Relaxed structures: Na2TiTeO6

One point defect at a time was put into Na2TiTeO6: Ti vacancy; Te vacancy. The perfect cell has 40 atoms. Its lattice was held, and the atoms relaxed.

Na2TiTeO6 (R3), relaxed in r2SCAN:
{"group": "R3", "cell": {"a": 5.224, "c": 15.692}, "sites": [["Na", "3a", 0, 0, 0.0002], ["Na", "3a", 0, 0, 0.2811], ["O", "9b", 0.0048, 0.3934, 0.0676], ["O", "9b", 0.06, 0.7104, 0.5401], ["Te", "3a", 0, 0, 0.7973], ["Ti", "3a", 0, 0, 0.4823]]}

A neutral Ti vacancy in Na2TiTeO6 (R3), 40-atom cell, spin-polarized, relaxed in r2SCAN:
{"group": "R3", "cell": {"a": 10.448, "c": 15.692}, "sites": [["Na", "3a", 0, 0, 0.0028], ["Na", "3a", 0, 0, 0.7046], ["Na", "9b", 0.002, 0.4952, 0.9972], ["Na", "9b", 0.0033, 0.5095, 0.7186], ["O", "9b", 0.0045, 0.3, 0.934], ["O", "9b", 0.0059, 0.8127, 0.9322], ["O", "9b", 0.0271, 0.1962, 0.4586], ["O", "9b", 0.0295, 0.851, 0.6037], ["O", "9b", 0.0307, 0.6722, 0.461], ["O", "9b", 0.1431, 0.4663, 0.4571], ["O", "9b", 0.1571, 0.0194, 0.1274], ["O", "9b", 0.1695, 0.1389, 0.2662], ["Te", "3a", 0, 0, 0.2035], ["Te", "9b", 0.1663, 0.8303, 0.5379], ["Ti", "9b", 0.1655, 0.3345, 0.8511]]}

A neutral Ti vacancy in Na2TiTeO6 (R3), 40-atom cell, spin-polarized, relaxed in PBEsol:
{"group": "R3", "cell": {"a": 10.466, "c": 15.782}, "sites": [["Na", "3a", 0, 0, 0.0018], ["Na", "3a", 0, 0, 0.7043], ["Na", "9b", 0.0009, 0.5077, 0.7206], ["Na", "9b", 0.0043, 0.495, 0.9967], ["O", "9b", 0.0053, 0.2988, 0.9338], ["O", "9b", 0.0069, 0.8113, 0.9323], ["O", "9b", 0.0287, 0.8493, 0.6042], ["O", "9b", 0.0296, 0.198, 0.4584], ["O", "9b", 0.0307, 0.67, 0.4606], ["O", "9b", 0.1446, 0.4696, 0.4572], ["O", "9b", 0.1579, 0.0199, 0.1275], ["O", "9b", 0.1705, 0.1386, 0.2662], ["Te", "3a", 0, 0, 0.2035], ["Te", "9b", 0.1662, 0.8308, 0.5367], ["Ti", "9b", 0.1658, 0.335, 0.8514]]}

A neutral Te vacancy in Na2TiTeO6 (R3), 40-atom cell, spin-polarized, relaxed in r2SCAN:
{"group": "R3", "cell": {"a": 10.448, "c": 15.692}, "sites": [["Na", "3a", 0, 0, 0.0052], ["Na", "3a", 0, 0, 0.7177], ["Na", "9b", 0.0055, 0.4999, 0.0003], ["Na", "9b", 0.0103, 0.5087, 0.724], ["O", "9b", 0.0007, 0.3055, 0.9329], ["O", "9b", 0.0248, 0.8624, 0.5986], ["O", "9b", 0.025, 0.1731, 0.4601], ["O", "9b", 0.0338, 0.6806, 0.46], ["O", "9b", 0.1352, 0.6673, 0.6011], ["O", "9b", 0.1446, 0.4694, 0.4598], ["O", "9b", 0.179, 0.0472, 0.1135], ["O", "9b", 0.1895, 0.7125, 0.9354], ["Te", "9b", 0.0033, 0.5003, 0.2026], ["Ti", "3a", 0, 0, 0.517], ["Ti", "9b", 0.0024, 0.5031, 0.519]]}

A neutral Te vacancy in Na2TiTeO6 (R3), 40-atom cell, spin-polarized, relaxed in PBEsol:
{"group": "R3", "cell": {"a": 10.466, "c": 15.782}, "sites": [["Na", "3a", 0, 0, 0.0072], ["Na", "3a", 0, 0, 0.7179], ["Na", "9b", 0.0042, 0.5005, 0.999], ["Na", "9b", 0.0162, 0.5081, 0.7268], ["O", "9b", 0.001, 0.307, 0.9317], ["O", "9b", 0.0253, 0.8644, 0.5971], ["O", "9b", 0.0257, 0.1726, 0.4584], ["O", "9b", 0.0328, 0.6791, 0.4595], ["O", "9b", 0.136, 0.6673, 0.6015], ["O", "9b", 0.1461, 0.4697, 0.4592], ["O", "9b", 0.1711, 0.0484, 0.1181], ["O", "9b", 0.1749, 0.7178, 0.9389], ["Te", "9b", 0.003, 0.5, 0.2014], ["Ti", "3a", 0, 0, 0.5152], ["Ti", "9b", 0.1688, 0.8302, 0.8488]]}
